Monoclinic Ca3Co2TiO8 from first principles

The starting structure is that of Ca3Fe2TiO8 (P21), with Fe replaced by Co.

VASP relaxed the atoms and the lattice in PBE+U, with PBE PAW potentials (O, Ca_pv, Ti_pv, Co), a 520 eV cutoff, Gaussian smearing of 0.05 eV, U = 3.32 eV on Co d and 4×4×2 k-points along the computed cell's own vectors. r2SCAN was run once at that geometry, with no U, from the same starting spins. The spins are collinear and spin–orbit coupling is left out, so no moment has an orbital part. An atom's moment is the part within a sphere round it, so the atoms' moments needn't add up to the cell's. In a test, such moments on V to Ni lay typically 0.2 to 0.4 μB from measured ordered moments. In a test, a search of spin orders like the one below ended with antiparallel spins for three in four known antiferromagnets, and with parallel ones for seven in eight ferromagnets.

Computing times, on virtual CPUs of a shared Intel Xeon server
Method | k-points | Work | Runs | Total CPU time
PBE+U (VASP) | 4×4×2 | 1 cell of 28 atoms, relaxed | 20 | 32 h
r2SCAN (VASP) | 4×4×2 | 1 cell of 28 atoms, fixed geometry | 1 | 4.3 h
A total includes any relaxation, mostly from another method's geometry, and further runs for band edges, spin states, other properties or references, whose cells and meshes can differ.

The PBE+U formation energy is against the pure elements, each relaxed by the same method but with no U on Co. It includes the fitted corrections of Wang et al. (2021) that the Materials Project uses: −0.687 eV for each O and −1.638 eV for each Co. In a test on known compounds, such values lay typically 0.05 eV per atom from measured enthalpies, and over 0.18 in one case of ten. It doesn't show whether the crystal is stable against other compounds.

The crystal is monoclinic (P21). Its 28-atom cell in POSCAR format:
Ca3Co2TiO8
1.0
5.5058 0 -0.0073
0 5.4448 0
-0.0229 0 11.3221
O Ca Ti Co
16 6 2 4
Direct
0.0355 0.7672 0.6452
0.0313 0.7682 0.3517
0.9645 0.2672 0.3548
0.9687 0.2682 0.6483
0.5338 0.7227 0.7005
0.5355 0.7246 0.2954
0.4662 0.2227 0.2995
0.4645 0.2246 0.7046
0.6212 0.6061 0.9997
0.3788 0.1061 0.0003
0.8232 0.0239 0.8577
0.8222 0.0258 0.1451
0.1768 0.5239 0.1423
0.1778 0.5258 0.8549
0.6628 0.9757 0.4969
0.3372 0.4757 0.5031
0.7676 0.465 0.8186
0.7674 0.468 0.1817
0.2324 0.965 0.1814
0.2326 0.968 0.8183
0.7711 0.5317 0.5008
0.2289 0.0317 0.4992
0.7307 0.9996 0.3376
0.2693 0.4996 0.6624
0.6971 0.9536 0.0008
0.3029 0.4536 0.9992
0.7469 0.9998 0.6716
0.2531 0.4998 0.3284

Spin moments in μB, in the same order of atoms:
PBE+U: −0.10 0.18 0.10 −0.18 −0.15 0.10 0.15 −0.10 −0.01 0.01 0.16 0.22 −0.16 −0.22 −0.07 0.07 −0.01 −0.01 0.01 0.01 0.00 0.00 0.05 −0.05 2.92 −2.92 −3.06 3.06
r2SCAN: −0.10 0.21 0.10 −0.20 −0.17 0.10 0.17 −0.10 0.00 0.01 0.19 0.25 −0.19 −0.25 −0.07 0.07 0.00 −0.01 0.00 0.01 0.00 0.00 0.04 −0.04 2.85 −2.86 −3.01 3.01

Property | Method and value
Net spin moment of the 28-atom cell | PBE+U gives 0.00 μB, r2SCAN gives 0.03 μB
Formation energy | PBE+U gives −2.694 eV/atom
Volume | PBE+U gives 12.12 Å³ per atom

In PBE+U the state given has antiparallel spins that cancel, and a gap at the computed k-points. Its spins started with sizes of 4 μB on Co. The crystal was first relaxed from a start with parallel spins, and two other patterns of signs were then tried at that geometry. The lower lay 59 meV per atom of Co below the first state, so it was relaxed in its turn and is the one given. The first had parallel spins, with a net moment of 16.00 μB for this cell. An order that wasn't tried may lie lower. The same was done from low starting moments on Co, which ended 34 meV per atom higher, with up to 2.0 μB on Co. The relaxation kept the symmetry of the atoms and their starting spins. Any distortions of under 0.02 Å were then averaged out.